Relaxed structures: GaAlNP

In GaAlNP, every P atom was replaced by As or Sb. Each began in the structure of GaAlNP, and the atoms and the lattice relaxed within its symmetry.

GaAlNSb (Pmm2), unstable to distortion according to a learned potential, relaxed in PBE (ABINIT):
{"group": "Pmm2", "cell": {"a": 3.295, "b": 4.024, "c": 5.716}, "sites": [["Al", "1d", 0.5, 0.5, 0.4148], ["Ga", "1a", 0, 0, 0.1121], ["N", "1b", 0, 0.5, 0.2491], ["Sb", "1c", 0.5, 0, 0.724]]}
